Relaxed structures: Sb2WO6

In Sb2WO6, one O atom in 24 (site 12 of 12) was replaced by N or Cl. All runs used one cell of 36 atoms, in which the atoms and the lattice relaxed.

Sb2WO6 (P-1), relaxed in PBEsol (VASP):
{"group": "P-1", "cell": {"a": 7.427, "b": 7.466, "c": 10.271, "alpha": 69.95, "beta": 70.12, "gamma": 83.62}, "sites": [["O", "2i", 0.0236, 0.7531, 0.4411], ["O", "2i", 0.0908, 0.7334, 0.6899], ["O", "2i", 0.1192, 0.8008, 0.9408], ["O", "2i", 0.2008, 0.3823, 0.0592], ["O", "2i", 0.2316, 0.0874, 0.69], ["O", "2i", 0.2454, 0.4707, 0.5576], ["O", "2i", 0.2548, 0.0231, 0.4396], ["O", "2i", 0.2667, 0.4135, 0.3094], ["O", "2i", 0.2975, 0.1226, 0.9402], ["O", "2i", 0.3785, 0.7042, 0.061], ["O", "2i", 0.4159, 0.7686, 0.3098], ["O", "2i", 0.4722, 0.7468, 0.5579], ["Sb", "2i", 0.0724, 0.119, 0.1666], ["Sb", "2i", 0.1166, 0.5749, 0.1644], ["Sb", "2i", 0.3821, 0.9327, 0.8329], ["Sb", "2i", 0.4293, 0.3831, 0.8325], ["W", "2i", 0.2353, 0.7297, 0.5001], ["W", "2i", 0.268, 0.2316, 0.491]]}

N substituting for O (site 12 of 12) in Sb2WO6 (P-1), 1 in 24, relaxed in PBEsol (VASP):
36
Lattice="-0.8475 -7.3745 -0.15 -7.4593 0.029 -0.1792 -3.5261 -3.1319 -9.2359" pbc="T T T"
O -8.626 -8.764 -8.919
O -6.021 -7.535 -8.818
O -4.47 -5.11 -8.771
O -9.326 -3.808 -8.833
Sb -10.332 -9.44 -8
Sb -6.938 -9.142 -7.907
Sb -10.236 -5.398 -7.909
Sb -6.171 -5.781 -7.844
O -7.427 -7.571 -6.602
O -7.955 -2.733 -6.556
O -4.664 -6.454 -6.523
O -3.292 -3.826 -6.467
O -9.859 -7.136 -5.427
O -7.89 -5.268 -5.408
O -4.573 -8.873 -5.333
O -5.746 -3.454 -5.291
W -7.525 -3.546 -4.866
W -7.889 -7.204 -4.803
W -4.162 -6.995 -4.773
W -3.666 -3.297 -4.651
O -6.137 -6.997 -4.271
O -4.017 -5.234 -4.2
O -7.281 -1.568 -4.197
N -1.962 -3.303 -4.073
O -8.607 -6.609 -3.128
O -3.915 -7.705 -3.01
O -7.186 -4.081 -3.038
O -4.528 -2.953 -2.938
Sb -5.64 -4.653 -1.769
Sb -1.581 -5.055 -1.66
Sb -4.931 -1.351 -1.659
Sb -1.531 -1.023 -1.593
O -7.347 -5.396 -0.826
O -2.508 -6.657 -0.723
O -5.83 -2.95 -0.722
O -3.223 -1.72 -0.663

Cl substituting for O (site 12 of 12) in Sb2WO6 (P-1), 1 in 24, spin-polarized, relaxed in PBEsol (VASP):
36
Lattice="-0.8488 -7.3841 -0.0549 -7.7515 0.0615 -0.1235 -3.5746 -3.0123 -9.2081" pbc="T T T"
O -8.812 -8.7 -8.783
O -9.668 -3.647 -8.773
O -6.171 -7.392 -8.714
O -4.508 -5.041 -8.704
Sb -10.507 -5.282 -7.865
Sb -10.524 -9.291 -7.833
Sb -7.099 -8.933 -7.768
Sb -6.183 -5.677 -7.672
O -7.684 -7.363 -6.523
O -4.681 -6.469 -6.466
O -8.27 -2.762 -6.454
O -3.297 -3.792 -6.355
O -5.9 -3.5 -5.452
O -4.78 -8.874 -5.237
O -10.184 -7.11 -5.202
O -8.188 -5.141 -5.186
W -8.4 -7.015 -4.763
W -4.165 -3.361 -4.762
W -7.655 -3.345 -4.788
W -4.526 -7.056 -4.645
O -6.304 -6.923 -4.254
O -7.399 -1.491 -4.273
O -4.201 -5.18 -4.197
Cl -2.049 -3.055 -3.677
O -7.268 -3.917 -3.026
O -4.695 -2.873 -2.992
O -3.982 -7.615 -2.913
O -8.703 -6.587 -2.942
Sb -5.856 -4.643 -1.681
Sb -5.053 -1.302 -1.591
Sb -1.532 -5.134 -1.472
Sb -1.617 -1.019 -1.517
O -5.949 -2.909 -0.674
O -2.48 -6.675 -0.555
O -7.534 -5.287 -0.642
O -3.324 -1.67 -0.607
